Hexagonal Y3CuAg2Sn3 from first principles

Y3CuAg2Sn3 was built from YAgAl (P-62m) by replacing 33.3% of the Ag by Cu in an ordered pattern, then replacing Al by Sn.

r2SCAN: meta-GGA DFT (VASP), gave the structure
PBEsol: plane-wave DFT (VASP), relaxed for itself
PET-MAD-S 1.6: machine-learned potential, relaxed for itself
vdW-DF3-opt1: plane-wave DFT (Quantum ESPRESSO), at the r2SCAN geometry

Computing times, on virtual CPUs of a shared Intel Xeon server
Method | k-points | One run
r2SCAN (VASP) | 5×5×8 | not given
r2SCAN (GPAW) | 5×5×8 | 7.7 min on 8 CPUs
PBEsol (VASP) | 5×5×8 | not given
vdW-DF3-opt1 (Quantum ESPRESSO) | 5×5×8 | not given
SCAN (VASP) | 5×5×8 | not given
PET-MAD-S 1.6 | n/a | under 1 s on 1 CPU
One run is the wall time to compute the 9-atom cell from scratch, at fixed geometry with those k-points, plus any analysis of its bands, orbitals and charges, which differs between methods.

vdW-DF3-opt1 is a nonlocal van der Waals functional of the third generation, whose exchange and kernel were fitted together to molecular dimers. The density of states is a broadened average over interpolated bands, and can be 20% or more from the value at the Fermi level itself.

Property | r2SCAN | PBEsol | PET-MAD-S 1.6 | vdW-DF3-opt1
Formation energy (eV/atom) | −0.549 | −0.573 | −0.547 | n/a
Volume per atom (Å³) | 22.66 | 21.91 | 22.56 | n/a
Bulk modulus (GPa) | n/a | n/a | 77 | n/a
Density of states at E_F (states/eV per atom) | 0.57 | 0.62 | n/a | 0.63

It has no band gap in r2SCAN.

At 0 K, PET-MAD-S 1.6 finds no imaginary vibration in a supercell of 18 atoms.

The crystal is hexagonal (P-62m). Its primitive cell in POSCAR format:
Y3CuAg2Sn3
1.0
7.565 0 0
-3.7825 6.5515 0
0 0 4.1144
Sn Y Cu Ag
3 3 1 2
Direct
0 0.2568 0.5
0.2568 0 0.5
0.7432 0.7432 0.5
0 0.6133 0
0.6133 0 0
0.3867 0.3867 0
0 0 0
0.6667 0.3333 0.5
0.3333 0.6667 0.5